Crystal record: Fe3Cu5 (Pmm2)

Fe3Cu5 was built from Fe3Ni5 (Pmm2; itself made from Ni by substitution) by replacing Ni by Cu.

Structure relaxed by PBE in the program GPAW. Relaxed separately: the machine-learned potential MACE-MPA-0.

Computing times, on virtual CPUs of a shared server
Method | k-points | One run
PBE (GPAW) | 14×5×7 | 3.7 min on 8 CPUs
MACE-MPA-0 | n/a | under 1 s on 1 CPU
One run is the wall time to compute the 8-atom cell from scratch, at fixed geometry with those k-points, plus any analysis of its bands, orbitals and charges, which differs between methods.

The density of states is a broadened average over interpolated bands, and can be 20% or more from the value at the Fermi level itself. The spins were started parallel, and another order may lie lower.

The crystal is orthorhombic (Pmm2). Its primitive cell in JSON:
{"lattice_angstrom": [[2.5383, 0.0, 0.0], [0.0, 7.2416, 0.0], [0.0, 0.0, 5.2305]], "species": ["Fe", "Fe", "Fe", "Cu", "Cu", "Cu", "Cu", "Cu"], "fractional": [[0.0, 0.0, 0.0023], [0.5, 0.2448, 0.2486], [0.5, 0.7552, 0.2486], [0.0, 0.5, 0.0015], [0.0, 0.5, 0.4956], [0.5, 0.7485, 0.7486], [0.0, 0.0, 0.5062], [0.5, 0.2515, 0.7486]]}

Property | Method and value
Formation energy (eV/atom) | PBE gives 0.118, MACE-MPA-0 gives 0.125
Spin moment per atom (μB) | PBE gives 0.99
Volume per atom (Å³) | PBE gives 12.02, MACE-MPA-0 gives 12.00
Bulk modulus (GPa) | MACE-MPA-0 gives 135
Density of states at E_F (states/eV per atom) | PBE gives 0.66

It has no band gap in PBE.

At 0 K, MACE-MPA-0 finds no imaginary vibration in a supercell of 64 atoms. In PBE it is unstable against its elements.